Monoclinic HgZn7Se8 from first principles

This crystal was modelled from HgZn7S8 (Pm; itself made from ZnS by substitution) by replacing S by Se.

Method
The geometry is from PBE (VASP, 450 eV cutoff) under symmetry constraints. Single-point runs followed with the hybrid HSE06@PBE (GPAW). Values from the machine-learned potential SevenNet-l3i5 follow a separate relaxation.

Computing times, on virtual CPUs of a shared server
Method | k-points | One run
PBE (VASP) | 4×7×2 | not given
GLLB-SC (GPAW) | 4×7×2 | 2.1 min on 4 CPUs
HSE06@PBE (GPAW) | 2×4×1 | 3.1 min on 4 CPUs
SevenNet-l3i5 | n/a | under 1 s on 1 CPU
One run is the wall time to compute the 16-atom cell from scratch, at fixed geometry with those k-points, plus any analysis of its bands, orbitals and charges, which differs between methods.

Spin-orbit coupling is left out of the properties listed below, though the crystal holds Hg.

Structure
The crystal is monoclinic (Pm). Its primitive cell in fractional coordinates:
a, b, c = 7.101, 4.09, 13.469 Å; α, β, γ = 90°, 90.05°, 90°
Se 0.1641 0.5 0.1856
Se 0.8159 0.5 0.4328
Se 0.1667 0.5 0.7017
Se 0.8326 0.5 0.938
Se 0.6688 0 0.1843
Se 0.3515 0 0.4263
Se 0.6661 0 0.6871
Se 0.3351 0 0.941
Zn 0.1657 0.5 0.0001
Zn 0.8313 0.5 0.2474
Zn 0.8289 0.5 0.7527
Zn 0.6685 0 0.9999
Zn 0.3354 0 0.2426
Zn 0.6667 0 0.5003
Zn 0.3381 0 0.7559
Hg 0.1648 0.5 0.5043

Properties
Property | Method and value
Band gap (eV) | PBE gives 0.64, HSE06@PBE gives 1.54
Formation energy (eV/atom) | PBE gives −0.628, SevenNet-l3i5 gives −0.633
Volume per atom (Å³) | PBE gives 24.45, SevenNet-l3i5 gives 24.56
Bulk modulus (GPa) | SevenNet-l3i5 gives 54

In PBE the gap is direct; the valence edge is mainly Se p; the conduction edge is mainly Zn s and Se s. Local-orbital revPBE+D3(BJ) in the program CP2K has no result, as it failed a test of convergence.

Stability
At 0 K, SevenNet-l3i5 finds no imaginary vibration in a supercell of 32 atoms.